Monoclinic Hf2PtS6 from first principles

This crystal was derived from Sn2PtS6 (C2/m; itself made from SnS2 by substitution) by replacing Sn by Hf.

Method
r2SCAN+D3(BJ): meta-GGA DFT (VASP), gave the structure
HSE06@PBE: hybrid DFT (GPAW), at the r2SCAN+D3(BJ) geometry
rev-vdW-DF2: plane-wave DFT (VASP), relaxed for itself

Computing times, on virtual CPUs of a shared Intel Xeon server
Method | k-points | One run
r2SCAN+D3(BJ) (VASP) | 8×8×3 | not given
r2SCAN+D3(BJ) (GPAW) | 8×8×3 | 6.9 min on 8 CPUs
rev-vdW-DF2 (VASP) | 8×8×3 | not given
GLLB-SC (GPAW) | 8×8×3 | 4.4 min on 2 CPUs
HSE06@PBE (GPAW) | 4×4×2 | 6.2 min on 2 CPUs
One run is the wall time to compute the 9-atom cell from scratch, at fixed geometry with those k-points, plus any analysis of its bands, orbitals and charges, which differs between methods.

Spin-orbit coupling is left out of the properties listed below, though the crystal holds Pt. The formation energy's elemental references include the S8 molecule.

Structure
The crystal is monoclinic (C2/m). Its primitive cell in fractional coordinates:
a, b, c = 6.913, 6.913, 8.252 Å; α, β, γ = 105.64°, 105.64°, 30.12°
S 0.4701 0.4701 0.6771
S 0.8589 0.8589 0.9697
S 0.8133 0.8133 0.3737
S 0.1867 0.1867 0.6263
S 0.1411 0.1411 0.0303
S 0.5299 0.5299 0.3229
Hf 0.663 0.663 0.8257
Hf 0.337 0.337 0.1743
Pt 0 0 0.5

Hf has 6 S at 2.51 to 2.55 Å; Pt has 6 S at 2.42 Å.

Stability
At 0 K, the machine-learned potential MACE-MPA-0+D3(BJ) finds no imaginary vibration in a supercell of 72 atoms.

Properties
Property | r2SCAN+D3(BJ) | HSE06@PBE | rev-vdW-DF2
Band gap (eV) | 1.38 | 1.85 | 1.03
Formation energy (eV/atom) | −1.380 | n/a | −1.266
Volume per atom (Å³) | 21.12 | n/a | 20.93
Harmonic-mean electron mass (m_e) | 1.160 | n/a | 1.131
Harmonic-mean hole mass (m_e) | 0.64 | n/a | 0.57

In r2SCAN+D3(BJ) the gap is indirect; the valence edge is mainly S p; the conduction edge is mainly Pt d and S p.